Crystal record: Co22CdB6 (Fm-3m)

The starting structure is that of Co22InB6 (Fm-3m), with In replaced by Cd.

Method
VASP relaxed the atoms and the lattice in PBE, with PBE PAW potentials (B, Co, Cd), a 520 eV cutoff, Gaussian smearing of 0.1 eV and 5×5×5 k-points along the computed cell's own vectors. The spins are collinear and spin–orbit coupling is left out, so no moment has an orbital part. An atom's moment is the part within a sphere round it, so the atoms' moments needn't add up to the cell's. In a test, such moments on V to Ni lay typically 0.2 to 0.4 μB from measured ordered moments.

Computing times, on virtual CPUs of a shared Intel Xeon server
Method | k-points | Work | Runs | Total CPU time
PBE (VASP) | 5×5×5 | 1 cell of 29 atoms, relaxed | 2 | 54 min
A total includes any relaxation, mostly from another method's geometry, and further runs for band edges, spin states, other properties or references, whose cells and meshes can differ.

The PBE formation energy is against the pure elements, each relaxed by the same method, and has no fitted corrections. In a test on known compounds, such values lay typically 0.05 eV per atom from measured enthalpies, and over 0.18 in one case of ten. It doesn't show whether the crystal is stable against other compounds.

Structure
The crystal is cubic, Fm-3m (No. 225), with a = 10.496 Å. These and the sites are of the conventional cell, and the computed one has 29 atoms.

Element | Site | Position | Spin moment in PBE (μB)
B | 24e | 0, 0, 0.2769 | −0.08
Co | 8c | 1/4, 1/4, 1/4 | 1.96
Co | 32f | 0.1193, 0.1193, 0.3807 | 1.02
Co | 48h | 0, 0.1731, 0.1731 | 1.33
Cd | 4a | 0, 0, 0 | −0.04

Results
Net spin moment of the 29-atom cell: PBE gives 27.12 μB
Formation energy: PBE gives −0.097 eV/atom
Volume: PBE gives 9.97 Å³ per atom

In PBE the state given has parallel spins, and no gap or one of under 0.1 eV. Its spins started with sizes of 2.5 μB on Co. The crystal was relaxed from a start with parallel spins. No other order was tried, so the true one is left open. The relaxation kept the symmetry of the atoms and their starting spins. Any distortions of under 0.02 Å were then averaged out.